Relaxed structures: VPt3Se8

One point defect at a time was put into VPt3Se8: Pt-on-Se antisite (site 1 of 4); Se-on-Pt antisite (site 2 of 3). The perfect cell has 24 atoms. Its lattice was held, and the atoms relaxed.

VPt3Se8 (P2/m), spin-polarized, relaxed in rVV10:
{"group": "P2/m", "cell": {"a": 6.564, "b": 3.752, "c": 10.632, "beta": 90.27}, "sites": [["Pt", "1a", 0, 0, 0], ["Pt", "1c", 0, 0, 0.5], ["Pt", "1h", 0.5, 0.5, 0.5], ["Se", "2m", 0.333, 0, 0.6263], ["Se", "2m", 0.3353, 0, 0.1311], ["Se", "2n", 0.1664, 0.5, 0.3738], ["Se", "2n", 0.1668, 0.5, 0.8714], ["V", "1e", 0.5, 0.5, 0]]}

A neutral Pt-on-Se antisite (site 1 of 4) in VPt3Se8 (P2/m), 24-atom cell, spin-polarized, relaxed in rVV10:
24
Lattice="0 -7.5041 0 6.5637 -3.7521 0.0149 0.0266 3.7521 10.632" pbc="T T T"
Pt 6.533 -7.497 0.061
Pt 6.533 -3.759 0.061
V 3.303 -1.876 0.127
Se 1.088 -5.628 1.388
Se 4.389 -7.422 1.524
Se 4.389 -3.834 1.524
Se 0.969 -1.876 1.495
Pt 5.499 -5.628 3.666
Se 2.207 -3.759 3.953
Se 5.508 -1.876 3.967
Se 2.207 0.007 3.953
Pt 3.328 -5.628 5.27
Pt 0.024 -3.742 5.269
Pt 3.31 -1.876 5.284
Pt 0.024 -0.011 5.269
Se 4.424 -7.478 6.586
Se 1.122 -5.628 6.642
Se 4.424 -3.778 6.586
Se 1.098 -1.876 6.588
Se 5.461 -5.628 9.331
Se 2.222 -3.783 9.334
Se 5.478 -1.876 9.291
Se 2.222 0.031 9.334
V 3.293 -1.876 10.632

A neutral Se-on-Pt antisite (site 2 of 3) in VPt3Se8 (P2/m), 24-atom cell, spin-polarized, relaxed in rVV10:
{"group": "C2/m", "cell": {"a": 13.127, "b": 7.504, "c": 12.468, "beta": 121.49}, "sites": [["Pt", "2c", 0, 0, 0.5], ["Pt", "4f", 0.25, 0.25, 0.5], ["Pt", "4i", 0.248, 0, 0.0031], ["Se", "2d", 0, 0.5, 0.5], ["Se", "4i", 0.1029, 0, 0.3738], ["Se", "4i", 0.1073, 0.5, 0.3648], ["Se", "4i", 0.1413, 0.5, 0.118], ["Se", "4i", 0.1507, 0, 0.143], ["Se", "8j", 0.1016, 0.251, 0.8722], ["Se", "8j", 0.1543, 0.2364, 0.6341], ["V", "4g", 0, 0.2235, 0]]}
